Relaxed structures: Zn2SSe

In Zn2SSe, every Zn atom was replaced by Mg or Cd. Each began in the structure of Zn2SSe, and the atoms and the lattice relaxed within its symmetry.

Zn2SSe (P-4m2), relaxed in PBE (VASP):
{"group": "P-4m2", "cell": {"a": 3.954, "c": 5.588}, "sites": [["S", "1b", 0.5, 0.5, 0], ["Se", "1d", 0, 0, 0.5], ["Zn", "2g", 0, 0.5, 0.2368]]}

Mg2SSe (P-4m2), relaxed in PBE (VASP):
{"group": "P-4m2", "cell": {"a": 4.132, "c": 5.835}, "sites": [["Mg", "2g", 0, 0.5, 0.2367], ["S", "1b", 0.5, 0.5, 0], ["Se", "1d", 0, 0, 0.5]]}

Cd2SSe (P-4m2), relaxed in PBE (VASP):
{"group": "P-4m2", "cell": {"a": 4.289, "c": 6.067}, "sites": [["Cd", "2g", 0, 0.5, 0.2379], ["S", "1b", 0.5, 0.5, 0], ["Se", "1d", 0, 0, 0.5]]}

Cd2SSe (P-4m2), relaxed in LDA (GPAW):
{"group": "P-4m2", "cell": {"a": 4.155, "c": 5.873}, "sites": [["Cd", "2g", 0, 0.5, 0.2377], ["S", "1b", 0.5, 0.5, 0], ["Se", "1d", 0, 0, 0.5]]}

Cd2SSe (P-4m2), relaxed in LAK (VASP):
{"group": "P-4m2", "cell": {"a": 4.323, "c": 6.104}, "sites": [["Cd", "2g", 0, 0.5, 0.2385], ["S", "1b", 0.5, 0.5, 0], ["Se", "1d", 0, 0, 0.5]]}
